Monoclinic WGeTi from first principles

WGeTi was derived from WGeSi (C2/m; itself made from WSi2 by substitution) by replacing Si by Ti.

Our DFT code relaxed the cell in r2SCAN, with our DFT code's soft PAW datasets, plane waves to 500 eV, Gaussian smearing of 0.1 eV.

Computing times, on virtual CPUs of a shared Intel Xeon (Granite Rapids) server
Method | k-points | One run
r2SCAN (our DFT code) | 11×11×6 | 5.1 min on 1 CPU
r2SCAN (VASP) | 11×11×6 | not given
r2SCAN+SOC (our DFT code) | 11×11×6 | 4.9 min on 4 CPUs
One run is the wall time to compute the 6-atom cell from scratch, at fixed geometry with those k-points, plus any analysis of its bands, orbitals and charges, which differs between methods.

The cell's proportions changed by 74% as it relaxed. The density of states is a broadened average over interpolated bands, and can be 20% or more from the value at the Fermi level itself.

Property | r2SCAN
Formation energy (eV/atom) | −0.190
Volume per atom (Å³) | 16.22
Density of states at E_F (states/eV per atom) | 0.36

It has no band gap in r2SCAN, and the states at the Fermi level are mainly Ti d and W d.

The machine-learned potential MACE-MPA-0 relaxes the crystal into a higher symmetry, or very nearly so.

The crystal is monoclinic (C2/m). Its primitive cell in fractional coordinates:
a, b, c = 6.153, 6.153, 5.396 Å; α, β, γ = 114.78°, 114.78°, 31.96°
Ti 0.6867 0.6867 0.6529
Ti 0.3133 0.3133 0.3471
Ge 0.6339 0.6339 0.107
Ge 0.3661 0.3661 0.893
W 0.9915 0.9915 0.7237
W 0.0085 0.0085 0.2763